Relaxed structures: SnGeSi

Biaxial strain was applied to SnGeSi in the (100) plane. Positive strain is tensile. Indices refer to the conventional cell of the ordered crystal (Imm2). The atoms and the rest of the lattice relaxed, so that the only stress is the imposed one.

SnGeSi (Imm2), relaxed in r2SCAN (VASP):
{"group": "Imm2", "cell": {"a": 4.126, "b": 12.511, "c": 5.897}, "sites": [["Ge", "4d", 0, 0.1799, 0.4863], ["Si", "4d", 0, 0.3225, 0.7605], ["Sn", "2a", 0, 0, 0.7232], ["Sn", "2b", 0, 0.5, 0.5332]]}

SnGeSi (Imm2), relaxed in PBE (CP2K):
{"group": "Imm2", "cell": {"a": 4.179, "b": 12.695, "c": 5.987}, "sites": [["Ge", "4d", 0, 0.3197, 0.5139], ["Si", "4d", 0, 0.1775, 0.2397], ["Sn", "2a", 0, 0, 0.4663], ["Sn", "2b", 0, 0.5, 0.2765]]}

SnGeSi (Imm2), -1.6% biaxial strain in the (100) plane, relaxed in r2SCAN (VASP):
{"group": "Imm2", "cell": {"a": 4.162, "b": 12.309, "c": 5.801}, "sites": [["Ge", "4d", 0, 0.32, 0.4842], ["Si", "4d", 0, 0.1778, 0.7624], ["Sn", "2a", 0, 0, 0.5321], ["Sn", "2b", 0, 0.5, 0.7246]]}

SnGeSi (Imm2), -1.6% biaxial strain in the (100) plane, relaxed in PBEsol (GPAW):
{"group": "Imm2", "cell": {"a": 4.16, "b": 12.294, "c": 5.795}, "sites": [["Ge", "4d", 0, 0.1798, 0.484], ["Si", "4d", 0, 0.3225, 0.7628], ["Sn", "2a", 0, 0, 0.7243], ["Sn", "2b", 0, 0.5, 0.5321]]}

SnGeSi (Imm2), -1.6% biaxial strain in the (100) plane, relaxed in PBE (CP2K):
{"group": "Imm2", "cell": {"a": 4.216, "b": 12.493, "c": 5.891}, "sites": [["Ge", "4d", 0, 0.1804, 0.4842], ["Si", "4d", 0, 0.3223, 0.7622], ["Sn", "2a", 0, 0, 0.725], ["Sn", "2b", 0, 0.5, 0.5322]]}

SnGeSi (Imm2), -0.8% biaxial strain in the (100) plane, relaxed in r2SCAN (VASP):
{"group": "Imm2", "cell": {"a": 4.143, "b": 12.41, "c": 5.848}, "sites": [["Ge", "4d", 0, 0.3201, 0.5147], ["Si", "4d", 0, 0.1777, 0.2386], ["Sn", "2a", 0, 0, 0.4674], ["Sn", "2b", 0, 0.5, 0.2761]]}

SnGeSi (Imm2), -0.8% biaxial strain in the (100) plane, relaxed in PBEsol (GPAW):
{"group": "Imm2", "cell": {"a": 4.139, "b": 12.394, "c": 5.843}, "sites": [["Ge", "4d", 0, 0.1797, 0.4853], ["Si", "4d", 0, 0.3227, 0.7616], ["Sn", "2a", 0, 0, 0.7235], ["Sn", "2b", 0, 0.5, 0.5327]]}

SnGeSi (Imm2), -0.8% biaxial strain in the (100) plane, relaxed in PBE (CP2K):
{"group": "Imm2", "cell": {"a": 4.198, "b": 12.594, "c": 5.939}, "sites": [["Ge", "4d", 0, 0.3197, 0.5148], ["Si", "4d", 0, 0.1776, 0.2388], ["Sn", "2a", 0, 0, 0.4671], ["Sn", "2b", 0, 0.5, 0.2757]]}

SnGeSi (Imm2), +0.8% biaxial strain in the (100) plane, relaxed in r2SCAN (VASP):
{"group": "Imm2", "cell": {"a": 4.11, "b": 12.61, "c": 5.942}, "sites": [["Ge", "4d", 0, 0.1798, 0.4871], ["Si", "4d", 0, 0.3226, 0.7597], ["Sn", "2a", 0, 0, 0.7226], ["Sn", "2b", 0, 0.5, 0.5338]]}

SnGeSi (Imm2), +0.8% biaxial strain in the (100) plane, relaxed in PBEsol (GPAW):
{"group": "Imm2", "cell": {"a": 4.096, "b": 12.594, "c": 5.937}, "sites": [["Ge", "4d", 0, 0.3204, 0.4874], ["Si", "4d", 0, 0.1771, 0.7595], ["Sn", "2a", 0, 0, 0.5346], ["Sn", "2b", 0, 0.5, 0.7216]]}

SnGeSi (Imm2), +0.8% biaxial strain in the (100) plane, relaxed in PBE (CP2K):
{"group": "Imm2", "cell": {"a": 4.161, "b": 12.797, "c": 6.035}, "sites": [["Ge", "4d", 0, 0.3197, 0.5131], ["Si", "4d", 0, 0.1774, 0.2405], ["Sn", "2a", 0, 0, 0.4654], ["Sn", "2b", 0, 0.5, 0.2774]]}

SnGeSi (Imm2), +1.6% biaxial strain in the (100) plane, relaxed in r2SCAN (VASP):
{"group": "Imm2", "cell": {"a": 4.094, "b": 12.71, "c": 5.99}, "sites": [["Ge", "4d", 0, 0.3203, 0.4878], ["Si", "4d", 0, 0.1773, 0.7589], ["Sn", "2a", 0, 0, 0.5346], ["Sn", "2b", 0, 0.5, 0.7219]]}

SnGeSi (Imm2), +1.6% biaxial strain in the (100) plane, relaxed in PBEsol (GPAW):
{"group": "Imm2", "cell": {"a": 4.072, "b": 12.694, "c": 5.984}, "sites": [["Ge", "4d", 0, 0.1796, 0.4883], ["Si", "4d", 0, 0.323, 0.7586], ["Sn", "2a", 0, 0, 0.7203], ["Sn", "2b", 0, 0.5, 0.5359]]}

SnGeSi (Imm2), +1.6% biaxial strain in the (100) plane, relaxed in PBE (CP2K):
{"group": "Imm2", "cell": {"a": 4.142, "b": 12.899, "c": 6.083}, "sites": [["Ge", "4d", 0, 0.3196, 0.4875], ["Si", "4d", 0, 0.1774, 0.7588], ["Sn", "2a", 0, 0, 0.5358], ["Sn", "2b", 0, 0.5, 0.7216]]}

SnGeSi (Imm2), +1.6% biaxial strain in the (100) plane, other dimensions held, relaxed in r2SCAN (VASP):
{"group": "Imm2", "cell": {"a": 4.127, "b": 12.71, "c": 5.99}, "sites": [["Ge", "4d", 0, 0.3203, 0.4875], ["Si", "4d", 0, 0.1773, 0.7592], ["Sn", "2a", 0, 0, 0.5337], ["Sn", "2b", 0, 0.5, 0.7228]]}

SnGeSi (Imm2), +1.6% biaxial strain in the (100) plane, other dimensions held, relaxed in PBEsol (GPAW):
{"group": "Imm2", "cell": {"a": 4.118, "b": 12.694, "c": 5.984}, "sites": [["Ge", "4d", 0, 0.3205, 0.4877], ["Si", "4d", 0, 0.177, 0.7591], ["Sn", "2a", 0, 0, 0.5344], ["Sn", "2b", 0, 0.5, 0.7219]]}

SnGeSi (Imm2), +1.6% biaxial strain in the (100) plane, other dimensions held, relaxed in PBE (CP2K):
{"group": "Imm2", "cell": {"a": 4.18, "b": 12.899, "c": 6.083}, "sites": [["Ge", "4d", 0, 0.3197, 0.4871], ["Si", "4d", 0, 0.1774, 0.7591], ["Sn", "2a", 0, 0, 0.5347], ["Sn", "2b", 0, 0.5, 0.7228]]}
